Relaxed structures: GaInAsSb

A uniaxial stress strained GaInAsSb along [0001]. Positive strain is tensile. Indices refer to the conventional cell of the ordered crystal (R3m). The atoms and the rest of the lattice relaxed, so that the only stress is the imposed one.

GaInAsSb (R3m), +1.5% uniaxial strain along [0001], relaxed in LDA (VASP):
{"group": "R3m", "cell": {"a": 4.264, "c": 21.247}, "sites": [["As", "3a", 0, 0, 0.3799], ["Ga", "3a", 0, 0, 0.4951], ["In", "3a", 0, 0, 0.0039], ["Sb", "3a", 0, 0, 0.8711]]}

GaInAsSb (R3m), +3% uniaxial strain along [0001], relaxed in LDA (VASP):
{"group": "R3m", "cell": {"a": 4.252, "c": 21.561}, "sites": [["As", "3a", 0, 0, 0.3803], ["Ga", "3a", 0, 0, 0.4947], ["In", "3a", 0, 0, 0.0035], ["Sb", "3a", 0, 0, 0.8714]]}

GaInAsSb (R3m), +4.5% uniaxial strain along [0001], relaxed in LDA (VASP):
{"group": "R3m", "cell": {"a": 4.241, "c": 21.875}, "sites": [["As", "3a", 0, 0, 0.6193], ["Ga", "3a", 0, 0, 0.5057], ["In", "3a", 0, 0, 0.9968], ["Sb", "3a", 0, 0, 0.1283]]}

GaInAsSb (R3m), +4.5% uniaxial strain along [0001], other dimensions held, relaxed in LDA (VASP):
{"group": "R3m", "cell": {"a": 4.277, "c": 21.875}, "sites": [["As", "3a", 0, 0, 0.3805], ["Ga", "3a", 0, 0, 0.4945], ["In", "3a", 0, 0, 0.0035], ["Sb", "3a", 0, 0, 0.8714]]}
